Relaxed structures from a DFT study of interstitial As in BN (F-43m)

They can include metastable forms, forms that only their symmetry keeps from distorting, and reference structures, such as a clean host or a free molecule. Many lattices were held, and may come from another functional.

A supercell with the defect (1 As, 32 B and 32 N atoms, charge +3), relaxed in r2SCAN:
65
Lattice="0 7.2267 0 -7.2267 0 0 0 0 7.2267" pbc="T T T"
B -1.811 1.845 0.039
B -0.047 3.712 0.02
B -5.381 5.416 0.039
B -1.824 5.402 0.002
B -3.515 7.18 0.02
B -0.067 7.16 0.235
N -2.687 0.904 0.912
N -4.488 2.739 0.932
N -0.887 2.717 0.911
N -6.323 4.54 0.912
N -2.714 4.513 0.903
N -4.509 6.34 0.911
N -0.945 6.282 0.95
N -6.429 0.797 1.142
B -3.596 1.804 1.824
B -5.423 3.631 1.824
B -1.816 3.619 1.812
B -3.607 5.411 1.812
B -0.002 5.398 1.842
B -1.828 7.225 1.842
B -0.047 1.827 1.905
B -5.4 7.18 1.905
N -4.508 0.904 2.733
N -0.93 0.905 2.741
N -6.323 2.718 2.733
N -2.714 2.71 2.706
N -4.517 4.513 2.706
N -0.909 4.515 2.708
N -6.322 6.296 2.74
N -2.712 6.318 2.708
B -5.381 1.845 3.609
B -1.824 1.808 3.596
B -3.607 3.619 3.604
B -0.002 3.649 3.592
B -5.418 5.402 3.596
B -1.817 5.409 3.602
B -3.578 7.225 3.592
B -0.033 7.193 3.587
N -6.344 0.882 4.499
N -2.679 0.905 4.489
N -4.509 2.717 4.533
N -0.945 2.757 4.475
N -6.322 4.547 4.49
N -2.712 4.515 4.511
N -4.47 6.282 4.475
N -0.914 6.312 4.505
B -3.515 1.827 5.373
B -0.067 2.042 5.354
B -1.828 3.649 5.418
B -5.4 3.712 5.373
B -3.578 5.398 5.418
B -0.033 5.394 5.386
B -5.184 7.16 5.353
B -1.832 7.193 5.386
B -6.71 0.517 5.936
N -4.278 0.797 6.217
N -6.429 2.949 6.217
N -0.921 0.882 6.302
N -2.687 2.718 6.324
N -4.508 4.54 6.324
N -0.93 4.547 6.325
N -6.344 6.306 6.302
N -2.679 6.296 6.325
As -5.564 1.662 7.082
B -3.596 3.631 7.224

A supercell with the defect (1 As, 108 B and 108 N atoms, charge +3), relaxed in r2SCAN:
217
Lattice="0 10.84 0 -10.84 0 0 0 0 10.84" pbc="T T T"
B -5.397 1.811 0.004
B -1.836 1.851 0.044
B -3.618 3.628 0.01
B -0.059 3.729 0.022
B -9.029 5.443 0.004
B -5.413 5.427 0.002
B -1.831 5.452 0.007
B -7.212 7.223 0.01
B -3.618 7.222 0.004
B -0.003 7.227 0.004
B -8.989 9.004 0.044
B -5.389 9.01 0.007
B -1.836 9.004 0.002
B -7.111 10.782 0.022
B -3.614 10.837 0.004
B -0.074 10.766 0.241
N -6.3 0.898 0.912
N -2.703 0.907 0.91
N -8.1 2.741 0.933
N -4.512 2.714 0.907
N -0.896 2.719 0.912
N -9.943 4.54 0.912
N -6.32 4.52 0.901
N -2.713 4.525 0.91
N -8.127 6.328 0.907
N -4.518 6.323 0.907
N -0.906 6.335 0.91
N -9.933 8.137 0.91
N -6.315 8.127 0.91
N -2.717 8.123 0.909
N -8.122 9.944 0.912
N -4.505 9.934 0.91
N -0.951 9.889 0.956
N -10.049 0.791 1.148
B -7.199 1.792 1.834
B -3.618 1.817 1.821
B -9.048 3.641 1.834
B -5.416 3.618 1.811
B -1.822 3.636 1.829
B -7.222 5.424 1.811
B -3.619 5.425 1.814
B -0.007 5.441 1.824
B -9.023 7.223 1.821
B -5.416 7.221 1.814
B -1.814 7.224 1.817
B -7.204 9.019 1.829
B -3.617 9.026 1.817
B -5.399 10.834 1.824
B -1.847 0.002 1.857
B -0.059 1.83 1.922
B -10.838 8.993 1.857
B -9.011 10.782 1.922
N -8.121 0.898 2.733
N -4.511 0.905 2.717
N -9.943 2.719 2.733
N -6.32 2.708 2.713
N -2.713 2.717 2.718
N -8.133 4.52 2.713
N -4.52 4.518 2.711
N -0.905 4.525 2.718
N -9.936 6.329 2.717
N -6.322 6.321 2.711
N -2.713 6.324 2.714
N -8.124 8.127 2.718
N -4.516 8.127 2.714
N -0.907 8.119 2.727
N -6.316 9.935 2.718
N -2.721 9.934 2.727
N -0.941 0.904 2.76
N -9.936 9.9 2.76
B -3.62 -0.001 3.626
B -9.029 1.811 3.636
B -5.413 1.81 3.62
B -1.831 1.814 3.645
B -7.222 3.618 3.617
B -3.619 3.622 3.618
B -0.007 3.631 3.634
B -9.031 5.427 3.62
B -5.419 5.421 3.614
B -1.814 5.426 3.619
B -7.219 7.221 3.618
B -3.616 7.224 3.616
B -0.001 7.22 3.626
B -9.026 9.01 3.645
B -5.414 9.027 3.619
B -1.814 9.026 3.627
B -7.209 10.834 3.634
B -0.01 10.83 3.65
N -9.937 0.904 4.528
N -6.317 0.905 4.523
N -2.72 0.905 4.528
N -8.127 2.714 4.521
N -4.518 2.714 4.516
N -0.906 2.717 4.529
N -9.936 4.524 4.523
N -6.322 4.518 4.514
N -2.713 4.521 4.517
N -8.127 6.323 4.516
N -4.517 6.323 4.516
N -0.906 6.325 4.518
N -9.935 8.121 4.528
N -6.32 8.127 4.517
N -2.713 8.128 4.519
N -8.124 9.934 4.529
N -4.516 9.935 4.518
N -0.909 9.931 4.529
B -5.407 -0.001 5.413
B -7.212 1.817 5.415
B -3.618 1.811 5.415
B -0.003 1.812 5.42
B -9.023 3.629 5.415
B -5.415 3.622 5.414
B -1.814 3.624 5.417
B -7.219 5.425 5.414
B -3.616 5.424 5.417
B -0.001 5.433 5.413
B -9.029 7.222 5.415
B -5.417 7.224 5.417
B -1.813 7.224 5.416
B -7.216 9.027 5.417
B -3.617 9.028 5.416
B -0.006 9.019 5.417
B -9.029 10.838 5.42
B -1.821 10.835 5.417
N -8.124 0.908 6.33
N -4.506 0.905 6.314
N -0.91 0.904 6.32
N -9.933 2.716 6.33
N -6.315 2.717 6.32
N -2.717 2.716 6.317
N -8.124 4.525 6.32
N -4.516 4.521 6.32
N -0.907 4.534 6.313
N -9.935 6.335 6.314
N -6.32 6.324 6.32
N -2.713 6.326 6.321
N -8.125 8.123 6.317
N -4.515 8.128 6.321
N -0.907 8.127 6.32
N -9.936 9.93 6.32
N -6.307 9.934 6.313
N -2.714 9.933 6.32
B -7.176 0.003 7.186
B -5.388 1.814 7.202
B -1.836 1.809 7.197
B -8.989 1.851 7.196
B -7.204 3.636 7.211
B -3.616 3.624 7.219
B -10.838 3.664 7.186
B -5.414 5.426 7.22
B -1.814 5.434 7.219
B -9.026 5.452 7.202
B -7.216 7.224 7.219
B -3.617 7.224 7.221
B -0.006 7.224 7.212
B -9.032 9.005 7.197
B -5.407 9.027 7.219
B -1.826 9.015 7.207
B -3.616 10.835 7.212
B -0.035 10.805 7.173
N -9.959 0.881 8.109
N -6.273 0.905 8.093
N -2.713 0.904 8.123
N -8.121 2.719 8.137
N -4.505 2.717 8.127
N -0.951 2.762 8.083
N -6.315 4.525 8.128
N -2.721 4.533 8.127
N -9.936 4.567 8.093
N -8.124 6.336 8.127
N -4.516 6.325 8.128
N -0.909 6.335 8.125
N -9.936 8.127 8.123
N -6.307 8.12 8.127
N -2.714 8.127 8.126
N -8.078 9.89 8.083
N -4.505 9.931 8.125
N -0.918 9.923 8.116
B -7.111 1.83 8.974
B -3.614 1.812 9.03
B -0.073 2.048 8.959
B -5.399 3.631 9.026
B -9.01 3.729 8.974
B -1.847 3.664 9.035
B -7.209 5.441 9.026
B -3.62 5.433 9.032
B -0.01 5.457 9.023
B -9.029 7.227 9.03
B -5.407 7.22 9.032
B -1.821 7.224 9.028
B -7.176 8.994 9.035
B -3.617 9.019 9.028
B -0.035 8.98 8.998
B -8.792 10.768 8.959
B -5.383 10.83 9.023
B -1.86 10.805 8.998
B -10.326 0.514 9.547
N -7.886 0.792 9.825
N -10.048 2.954 9.825
N -4.505 0.904 9.937
N -0.924 0.881 9.914
N -6.3 2.719 9.931
N -2.703 2.716 9.941
N -8.121 4.54 9.931
N -4.511 4.524 9.938
N -0.94 4.567 9.938
N -9.937 6.335 9.937
N -6.317 6.33 9.938
N -2.72 6.334 9.938
N -8.124 8.137 9.941
N -4.506 8.121 9.938
N -0.91 8.127 9.937
N -9.96 9.916 9.914
N -6.273 9.9 9.938
N -2.713 9.93 9.937
As -9.177 1.664 10.697
B -7.199 3.641 10.825

A supercell with the defect (1 As, 32 B and 32 N atoms, charge +3), relaxed in HSE06 with r2SCAN's correction to the forces for the k-mesh:
65
Lattice="0 7.1949 0 -7.1949 0 0 0 0 7.1949" pbc="T T T"
B -1.796 1.842 0.04
B -3.575 3.621 0
B -0.042 3.701 0.024
B -5.354 5.4 0.04
B -1.812 5.384 0.006
B -3.495 7.154 0.024
B -0.062 7.134 0.235
N -2.672 0.905 0.912
N -4.466 2.73 0.932
N -0.879 2.71 0.912
N -6.292 4.524 0.912
N -2.699 4.497 0.904
N -4.486 6.317 0.912
N -0.94 6.256 0.952
N -6.398 0.798 1.141
B -1.815 0.004 1.837
B -3.576 1.802 1.819
B -5.395 3.621 1.819
B -1.803 3.609 1.807
B -7.192 5.381 1.837
B -3.587 5.393 1.807
B -0.042 1.826 1.899
B -5.371 7.154 1.899
N -4.486 0.904 2.726
N -0.923 0.905 2.733
N -6.292 2.711 2.726
N -2.699 2.702 2.699
N -4.494 4.497 2.699
N -0.902 4.499 2.701
N -6.292 6.273 2.733
N -2.697 6.294 2.701
B -3.558 0.004 3.579
B -5.354 1.842 3.598
B -1.812 1.807 3.582
B -7.192 3.639 3.579
B -3.587 3.609 3.591
B -5.389 5.384 3.582
B -1.804 5.392 3.59
B -0.027 7.169 3.575
N -6.313 0.883 4.487
N -2.665 0.905 4.475
N -4.486 2.71 4.519
N -0.94 2.75 4.458
N -6.292 4.531 4.475
N -2.697 4.499 4.496
N -4.446 6.256 4.458
N -0.906 6.29 4.492
B -0.062 2.037 5.332
B -5.159 7.134 5.332
B -3.495 1.826 5.352
B -1.815 3.639 5.397
B -5.371 3.701 5.352
B -3.558 5.381 5.397
B -0.027 5.377 5.367
B -1.82 7.169 5.367
B -6.679 0.517 5.91
N -4.257 0.798 6.195
N -6.399 2.939 6.195
N -0.912 0.884 6.28
N -2.672 2.711 6.301
N -4.486 4.524 6.301
N -0.923 4.531 6.301
N -6.312 6.285 6.28
N -2.665 6.273 6.301
As -5.535 1.661 7.055

A supercell with the defect (1 As, 32 B and 32 N atoms, charge +3), relaxed in PBEsol with r2SCAN's correction to the forces for the k-mesh:
65
Lattice="0 7.2134 0 -7.2134 0 0 0 0 7.2134" pbc="T T T"
B -1.8 1.846 0.039
B -3.584 3.631 -0.001
B -0.043 3.711 0.025
B -5.368 5.415 0.039
B -1.817 5.398 0.006
B -3.504 7.172 0.025
B -0.062 7.153 0.236
N -2.679 0.907 0.915
N -4.471 2.744 0.941
N -0.881 2.717 0.914
N -6.308 4.536 0.915
N -2.706 4.509 0.907
N -4.498 6.334 0.914
N -0.944 6.271 0.954
N -6.419 0.796 1.152
B -1.82 0.005 1.841
B -3.583 1.806 1.824
B -5.408 3.631 1.824
B -1.807 3.619 1.812
B -7.21 5.395 1.841
B -3.596 5.407 1.812
B -0.043 1.832 1.905
B -5.383 7.172 1.905
N -4.497 0.907 2.734
N -0.927 0.906 2.741
N -6.308 2.718 2.734
N -2.706 2.709 2.706
N -4.505 4.509 2.706
N -0.905 4.51 2.708
N -6.308 6.288 2.741
N -2.704 6.309 2.708
B -3.567 0.005 3.588
B -5.368 1.847 3.607
B -1.816 1.812 3.592
B -7.21 3.648 3.589
B -3.596 3.619 3.6
B -5.402 5.398 3.592
B -1.809 5.405 3.599
B -0.028 7.186 3.582
N -6.329 0.885 4.493
N -2.672 0.907 4.485
N -4.498 2.717 4.531
N -0.943 2.756 4.469
N -6.308 4.543 4.485
N -2.704 4.51 4.507
N -4.458 6.272 4.469
N -0.909 6.306 4.503
B -0.06 2.042 5.346
B -5.173 7.155 5.346
B -3.503 1.832 5.365
B -1.819 3.648 5.411
B -5.382 3.711 5.365
B -3.567 5.395 5.411
B -0.028 5.389 5.38
B -1.826 7.187 5.38
B -6.701 0.514 5.921
N -4.26 0.797 6.207
N -6.418 2.954 6.207
N -0.919 0.885 6.297
N -2.678 2.718 6.318
N -4.497 4.536 6.318
N -0.927 4.543 6.318
N -6.33 6.295 6.297
N -2.672 6.288 6.318
As -5.548 1.667 7.076
